Relaxed structures: FeCoSb4

Films of FeCoSb4 with (110) faces were cut to different thicknesses. Each has the bulk's composition, and bare surfaces. Indices refer to the conventional cell of the ordered crystal (P2/m). The in-plane lattice was held at the bulk's, and all atoms relaxed.

FeCoSb4 (P2/m), spin-polarized, relaxed in PBEsol:
{"group": "P2/m", "cell": {"a": 5.674, "b": 3.221, "c": 6.39, "beta": 90.15}, "sites": [["Co", "1h", 0.5, 0.5, 0.5], ["Fe", "1a", 0, 0, 0], ["Sb", "2m", 0.1952, 0, 0.3543], ["Sb", "2n", 0.3049, 0.5, 0.8554]]}

The (110) surface of FeCoSb4 (P2/m), 5.6 Å film, spin-polarized, relaxed in PBEsol:
12
Lattice="6.3896 0.0001 0 -0.0148 6.5247 0 0 0 16.8945" pbc="T T F"
Sb 4.842 4.265 6.829
Sb 5.936 1.037 6.977
Sb 1.513 3.153 7.111
Co 3.743 2.096 7.231
Sb 2.717 6.343 7.228
Fe 0.465 5.352 7.931
Fe 5.895 2.929 8.964
Sb 3.643 1.938 9.667
Co 2.617 6.184 9.664
Sb 4.847 5.127 9.783
Sb 0.439 0.719 9.917
Sb 1.518 4.015 10.066

The (110) surface of FeCoSb4 (P2/m), 8.4 Å film, spin-polarized, relaxed in PBEsol (doubtful):
18
Lattice="6.3896 0.0001 0 -0.0148 6.5247 0 0 0 19.6954" pbc="T T F"
Sb 5.426 0.514 6.647
Sb 4.141 3.778 6.611
Co 3.267 1.556 7.298
Fe 6.298 4.808 7.303
Sb 0.94 2.565 7.45
Sb 2.242 5.836 7.402
Sb 4.157 2.359 9.424
Sb 5.395 5.621 9.432
Co 3.187 0.083 9.848
Fe 6.375 3.346 9.848
Sb 0.965 1.071 10.263
Sb 2.203 4.333 10.271
Sb 5.42 4.127 12.245
Sb 4.118 0.855 12.293
Fe 0.062 1.883 12.392
Co 3.093 5.135 12.398
Sb 0.934 6.177 13.048
Sb 2.219 2.913 13.084

The (110) surface of FeCoSb4 (P2/m), 11.2 Å film, spin-polarized, relaxed in PBEsol:
24
Lattice="6.3896 0.0001 0 -0.0148 6.5247 0 0 0 22.4962" pbc="T T F"
Sb 5.412 0.494 6.637
Sb 4.138 3.768 6.623
Co 3.254 1.538 7.28
Fe 6.286 4.788 7.305
Sb 2.209 5.819 7.44
Sb 0.94 2.543 7.48
Sb 4.157 2.339 9.383
Sb 5.409 5.599 9.417
Co 3.172 0.049 9.872
Fe 0.01 3.287 9.882
Sb 2.249 4.297 10.335
Sb 0.921 1.035 10.36
Sb 5.439 4.066 12.136
Sb 4.111 0.805 12.162
Fe 6.35 1.815 12.614
Co 3.188 5.053 12.625
Sb 2.203 2.762 13.113
Sb 0.936 6.028 13.079
Sb 5.42 2.558 15.016
Sb 4.136 5.807 15.056
Fe 0.074 0.314 15.191
Co 3.106 3.564 15.217
Sb 2.222 1.333 15.873
Sb 0.948 4.608 15.86
